Relaxed structures: Ti2NBr

Biaxial strain was applied to Ti2NBr in the (001) plane. Positive strain is tensile. Indices refer to the conventional cell of the ordered crystal (Pmm2). The atoms and the rest of the lattice relaxed, so that the only stress is the imposed one.

Ti2NBr (Pmm2), -0.75% biaxial strain in the (001) plane, relaxed in PBE (VASP):
{"group": "Pmm2", "cell": {"a": 3.012, "b": 3.119, "c": 6.024}, "sites": [["Br", "1d", 0.5, 0.5, 0.49], ["N", "1c", 0.5, 0, 0.9974], ["Ti", "1a", 0, 0, 0.7493], ["Ti", "1b", 0, 0.5, 0.0966]]}

Ti2NBr (Pmm2), +0.75% biaxial strain in the (001) plane, relaxed in PBE (VASP):
{"group": "Pmm2", "cell": {"a": 3.057, "b": 3.166, "c": 5.971}, "sites": [["Br", "1d", 0.5, 0.5, 0.4908], ["N", "1c", 0.5, 0, 0.9956], ["Ti", "1a", 0, 0, 0.7498], ["Ti", "1b", 0, 0.5, 0.097]]}

Ti2NBr (Pmm2), +1.5% biaxial strain in the (001) plane, relaxed in PBE (VASP):
{"group": "Pmm2", "cell": {"a": 3.08, "b": 3.19, "c": 5.949}, "sites": [["Br", "1d", 0.5, 0.5, 0.4911], ["N", "1c", 0.5, 0, 0.9947], ["Ti", "1a", 0, 0, 0.7502], ["Ti", "1b", 0, 0.5, 0.0973]]}

Ti2NBr (Pmm2), +1.5% biaxial strain in the (001) plane, other dimensions held, relaxed in PBE (VASP):
{"group": "Pmm2", "cell": {"a": 3.08, "b": 3.19, "c": 5.997}, "sites": [["Br", "1d", 0.5, 0.5, 0.4915], ["N", "1c", 0.5, 0, 0.9944], ["Ti", "1a", 0, 0, 0.7516], ["Ti", "1b", 0, 0.5, 0.0958]]}
